Relaxed structures: PdCu2In

One point defect at a time was put into PdCu2In: Cu vacancy; Pd-on-In antisite. The perfect cell has 32 atoms. Its lattice was held, and the atoms relaxed.

PdCu2In (P4/mmm), relaxed in r2SCAN+D3(BJ)-ATM:
{"group": "P4/mmm", "cell": {"a": 3.887, "c": 3.811}, "sites": [["Cu", "2e", 0, 0.5, 0.5], ["In", "1c", 0.5, 0.5, 0], ["Pd", "1a", 0, 0, 0]]}

A neutral Cu vacancy in PdCu2In (P4/mmm), 32-atom cell, relaxed in r2SCAN:
{"group": "Immm", "cell": {"a": 7.799, "b": 7.799, "c": 15.299}, "sites": [["Cu", "2b", 0, 0.5, 0.5], ["Cu", "2c", 0, 0, 0.5], ["Cu", "2d", 0, 0.5, 0], ["Cu", "4i", 0, 0, 0.2479], ["Cu", "4j", 0, 0.5, 0.2461], ["Cu", "8k", 0.25, 0.25, 0.25], ["Cu", "8n", 0.2407, 0.2468, 0.5], ["In", "8l", 0, 0.2383, 0.1176], ["In", "8l", 0, 0.2475, 0.3731], ["Pd", "8m", 0.2439, 0.5, 0.3733], ["Pd", "8m", 0.2463, 0.5, 0.1255]]}

A neutral Cu vacancy in PdCu2In (P4/mmm), 32-atom cell, relaxed in PBEsol:
{"group": "Immm", "cell": {"a": 7.757, "b": 7.757, "c": 15.2}, "sites": [["Cu", "2a", 0, 0, 0], ["Cu", "2c", 0, 0, 0.5], ["Cu", "2d", 0, 0.5, 0], ["Cu", "4i", 0, 0, 0.254], ["Cu", "4j", 0, 0.5, 0.252], ["Cu", "8k", 0.25, 0.25, 0.25], ["Cu", "8n", 0.2408, 0.2528, 0], ["In", "8l", 0, 0.2525, 0.127], ["In", "8l", 0, 0.2619, 0.3825], ["Pd", "8m", 0.2438, 0, 0.1267], ["Pd", "8m", 0.2463, 0, 0.3746]]}

A neutral Cu vacancy in PdCu2In (P4/mmm), 32-atom cell, relaxed in r2SCAN+D3(BJ)-ATM:
{"group": "Immm", "cell": {"a": 7.774, "b": 7.774, "c": 15.246}, "sites": [["Cu", "2a", 0, 0, 0], ["Cu", "2c", 0, 0, 0.5], ["Cu", "2d", 0, 0.5, 0], ["Cu", "4i", 0, 0, 0.2538], ["Cu", "4j", 0, 0.5, 0.2521], ["Cu", "8k", 0.25, 0.25, 0.25], ["Cu", "8n", 0.2408, 0.253, 0], ["In", "8l", 0, 0.2525, 0.127], ["In", "8l", 0, 0.2617, 0.3825], ["Pd", "8m", 0.2441, 0, 0.1265], ["Pd", "8m", 0.2464, 0, 0.3744]]}

A neutral Pd-on-In antisite in PdCu2In (P4/mmm), 32-atom cell, relaxed in r2SCAN:
{"group": "I4/mmm", "cell": {"a": 7.799, "c": 15.299}, "sites": [["Cu", "16n", 0, 0.2438, 0.1216], ["Cu", "16n", 0, 0.2509, 0.3748], ["In", "2b", 0, 0, 0.5], ["In", "4c", 0, 0.5, 0], ["In", "4d", 0, 0.5, 0.25], ["In", "4e", 0, 0, 0.2496], ["Pd", "2a", 0, 0, 0], ["Pd", "8f", 0.25, 0.25, 0.25], ["Pd", "8h", 0.2481, 0.2481, 0.5]]}

A neutral Pd-on-In antisite in PdCu2In (P4/mmm), 32-atom cell, relaxed in PBEsol:
{"group": "I4/mmm", "cell": {"a": 7.757, "c": 15.2}, "sites": [["Cu", "16n", 0, 0.2439, 0.3783], ["Cu", "16n", 0, 0.2509, 0.1252], ["In", "2a", 0, 0, 0], ["In", "4c", 0, 0.5, 0], ["In", "4d", 0, 0.5, 0.25], ["In", "4e", 0, 0, 0.2504], ["Pd", "2b", 0, 0, 0.5], ["Pd", "8f", 0.25, 0.25, 0.25], ["Pd", "8h", 0.2485, 0.2485, 0]]}

A neutral Pd-on-In antisite in PdCu2In (P4/mmm), 32-atom cell, relaxed in r2SCAN+D3(BJ)-ATM:
{"group": "I4/mmm", "cell": {"a": 7.774, "c": 15.246}, "sites": [["Cu", "16n", 0, 0.244, 0.3783], ["Cu", "16n", 0, 0.251, 0.1252], ["In", "2a", 0, 0, 0], ["In", "4c", 0, 0.5, 0], ["In", "4d", 0, 0.5, 0.25], ["In", "4e", 0, 0, 0.2504], ["Pd", "2b", 0, 0, 0.5], ["Pd", "8f", 0.25, 0.25, 0.25], ["Pd", "8h", 0.2482, 0.2482, 0]]}
